Relaxed structures: CrRu2

Films of CrRu2 with (100) faces were cut to different thicknesses. Each has the bulk's composition, and bare surfaces. Indices refer to the conventional cell of the ordered crystal (C2/m). On the hexagonal axes of the simpler crystal in which Cr and Ru aren't told apart, (100) is of the type {10-12}. The in-plane lattice was held at the bulk's, and all atoms relaxed.

CrRu2 (C2/m), relaxed in r2SCAN+rVV10:
{"group": "C2/m", "cell": {"a": 9.573, "b": 2.661, "c": 6.228, "beta": 104.61}, "sites": [["Cr", "4i", 0.035, 0, 0.2997], ["Ru", "4i", 0.1378, 0.5, 0.0276], ["Ru", "4i", 0.1867, 0.5, 0.6299]]}

The (100) surface of CrRu2 (C2/m), 4.6 Å film, relaxed in r2SCAN:
6
Lattice="2.6679 0 0 0 6.2452 0 0 0 16.4777" pbc="T T F"
Ru 0 1.61 6.592
Ru 0 5.263 7.063
Cr 1.334 3.155 8.035
Cr 1.334 0.716 8.442
Ru 0 4.853 9.414
Ru 0 2.261 9.886

The (100) surface of CrRu2 (C2/m), 4.6 Å film, relaxed in PBEsol:
6
Lattice="2.6543 0 0 0 6.2127 0 0 0 16.4777" pbc="T T F"
Ru 0 1.592 6.599
Ru 0 5.231 7.064
Cr 1.327 3.148 8.025
Cr 1.327 0.703 8.453
Ru 0 4.833 9.413
Ru 0 2.259 9.878

The (100) surface of CrRu2 (C2/m), 4.6 Å film, relaxed in r2SCAN+rVV10:
6
Lattice="2.661 0 0 0 6.2285 0 0 0 16.4777" pbc="T T F"
Ru 0 1.606 6.594
Ru 0 5.244 7.062
Cr 1.33 3.15 8.033
Cr 1.33 0.71 8.445
Ru 0 4.845 9.416
Ru 0 2.254 9.884

The (100) surface of CrRu2 (C2/m), 9.3 Å film, relaxed in r2SCAN:
12
Lattice="2.6679 0 0 0 6.2452 0 0 0 21.1057" pbc="T T F"
Ru 0 1.639 6.677
Ru 0 5.109 7.017
Cr 1.334 3.231 7.914
Cr 1.334 0.628 8.476
Ru 0 4.917 9.513
Ru 0 2.316 10.003
Ru 1.334 0.368 11.103
Ru 1.334 4.012 11.592
Cr 0 2.056 12.629
Cr 0 5.698 13.192
Ru 1.334 3.82 14.088
Ru 1.334 1.045 14.429

The (100) surface of CrRu2 (C2/m), 9.3 Å film, relaxed in PBEsol:
12
Lattice="2.6543 0 0 0 6.2127 0 0 0 21.1057" pbc="T T F"
Ru 0 1.615 6.675
Ru 0 5.093 7.032
Cr 1.327 3.191 7.933
Cr 1.327 0.628 8.48
Ru 0 4.89 9.513
Ru 0 2.309 10.006
Ru 1.327 0.361 11.1
Ru 1.327 3.993 11.593
Cr 0 2.042 12.626
Cr 0 5.692 13.173
Ru 1.327 3.79 14.074
Ru 1.327 1.055 14.431

The (100) surface of CrRu2 (C2/m), 9.3 Å film, relaxed in r2SCAN+rVV10:
12
Lattice="2.661 0 0 0 6.2285 0 0 0 21.1057" pbc="T T F"
Ru 0 1.635 6.683
Ru 0 5.1 7.019
Cr 1.33 3.225 7.921
Cr 1.33 0.627 8.483
Ru 0 4.904 9.514
Ru 0 2.31 10.003
Ru 1.33 0.367 11.102
Ru 1.33 4.001 11.592
Cr 0 2.05 12.623
Cr 0 5.681 13.184
Ru 1.33 3.805 14.087
Ru 1.33 1.042 14.423

The (100) surface of CrRu2 (C2/m), 13.9 Å film, relaxed in r2SCAN:
18
Lattice="2.6679 0 0 0 6.2452 0 0 0 25.7338" pbc="T T F"
Ru 0 1.641 6.698
Ru 0 5.127 6.998
Cr 1.334 3.277 7.896
Cr 1.334 0.634 8.494
Ru 0 4.919 9.498
Ru 0 2.299 10.003
Ru 1.334 0.364 11.135
Ru 1.334 4.03 11.586
Cr 0 2.078 12.534
Cr 0 5.664 13.2
Ru 1.334 3.712 14.148
Ru 1.334 1.133 14.599
Ru 0 5.443 15.731
Ru 0 2.823 16.236
Cr 1.334 0.863 17.24
Cr 1.334 4.465 17.838
Ru 0 2.615 18.736
Ru 0 6.101 19.036

The (100) surface of CrRu2 (C2/m), 13.9 Å film, relaxed in PBEsol:
18
Lattice="2.6543 0 0 0 6.2127 0 0 0 25.7338" pbc="T T F"
Ru 0 1.606 6.698
Ru 0 5.099 7.025
Cr 1.327 3.219 7.924
Cr 1.327 0.623 8.499
Ru 0 4.882 9.51
Ru 0 2.284 10.012
Ru 1.327 0.347 11.133
Ru 1.327 3.999 11.59
Cr 0 2.049 12.55
Cr 0 5.653 13.184
Ru 1.327 3.703 14.143
Ru 1.327 1.142 14.601
Ru 0 5.418 15.722
Ru 0 2.82 16.224
Cr 1.327 0.866 17.235
Cr 1.327 4.483 17.81
Ru 0 2.603 18.709
Ru 0 6.096 19.036

The (100) surface of CrRu2 (C2/m), 13.9 Å film, relaxed in r2SCAN+rVV10:
18
Lattice="2.661 0 0 0 6.2285 0 0 0 25.7338" pbc="T T F"
Ru 0 1.636 6.707
Ru 0 5.117 7.006
Cr 1.33 3.267 7.91
Cr 1.33 0.633 8.504
Ru 0 4.906 9.505
Ru 0 2.293 10.008
Ru 1.33 0.362 11.14
Ru 1.33 4.018 11.589
Cr 0 2.071 12.537
Cr 0 5.65 13.197
Ru 1.33 3.703 14.145
Ru 1.33 1.131 14.594
Ru 0 5.428 15.725
Ru 0 2.815 16.229
Cr 1.33 0.86 17.23
Cr 1.33 4.454 17.824
Ru 0 2.605 18.728
Ru 0 6.085 19.027

The (100) surface of CrRu2 (C2/m), 18.5 Å film, relaxed in r2SCAN:
24
Lattice="2.6679 0 0 0 6.2452 0 0 0 30.3619" pbc="T T F"
Ru 0 1.654 6.677
Ru 0 5.139 6.994
Cr 1.334 3.278 7.891
Cr 1.334 0.647 8.471
Ru 0 4.938 9.489
Ru 0 2.31 9.991
Ru 1.334 0.372 11.132
Ru 1.334 4.035 11.571
Cr 0 2.097 12.529
Cr 0 5.677 13.191
Ru 1.334 3.71 14.135
Ru 1.334 1.117 14.602
Ru 0 5.437 15.76
Ru 0 2.845 16.227
Cr 1.334 0.877 17.171
Cr 1.334 4.458 17.833
Ru 0 2.52 18.791
Ru 0 6.183 19.23
Ru 1.334 4.245 20.371
Ru 1.334 1.617 20.873
Cr 0 5.907 21.891
Cr 0 3.277 22.471
Ru 1.334 1.416 23.368
Ru 1.334 4.9 23.685

The (100) surface of CrRu2 (C2/m), 18.5 Å film, relaxed in PBEsol:
24
Lattice="2.6543 0 0 0 6.2127 0 0 0 30.3619" pbc="T T F"
Ru 0 1.606 6.686
Ru 0 5.1 7.025
Cr 1.327 3.209 7.928
Cr 1.327 0.623 8.487
Ru 0 4.887 9.507
Ru 0 2.285 10.008
Ru 1.327 0.345 11.135
Ru 1.327 3.994 11.584
Cr 0 2.053 12.553
Cr 0 5.657 13.182
Ru 1.327 3.69 14.139
Ru 1.327 1.12 14.612
Ru 0 5.401 15.75
Ru 0 2.831 16.223
Cr 1.327 0.864 17.18
Cr 1.327 4.468 17.809
Ru 0 2.526 18.778
Ru 0 6.176 19.227
Ru 1.327 4.236 20.354
Ru 1.327 1.633 20.855
Cr 0 5.898 21.875
Cr 0 3.312 22.434
Ru 1.327 1.421 23.336
Ru 1.327 4.914 23.676

The (100) surface of CrRu2 (C2/m), 18.5 Å film, relaxed in r2SCAN+rVV10:
24
Lattice="2.661 0 0 0 6.2285 0 0 0 30.3619" pbc="T T F"
Ru 0 1.647 6.692
Ru 0 5.127 7.007
Cr 1.33 3.266 7.91
Cr 1.33 0.645 8.487
Ru 0 4.924 9.501
Ru 0 2.305 10.002
Ru 1.33 0.369 11.141
Ru 1.33 4.024 11.58
Cr 0 2.088 12.538
Cr 0 5.664 13.193
Ru 1.33 3.701 14.138
Ru 1.33 1.116 14.603
Ru 0 5.421 15.759
Ru 0 2.837 16.224
Cr 1.33 0.873 17.169
Cr 1.33 4.449 17.824
Ru 0 2.514 18.782
Ru 0 6.168 19.221
Ru 1.33 4.233 20.36
Ru 1.33 1.614 20.861
Cr 0 5.892 21.875
Cr 0 3.271 22.452
Ru 1.33 1.41 23.355
Ru 1.33 4.89 23.67
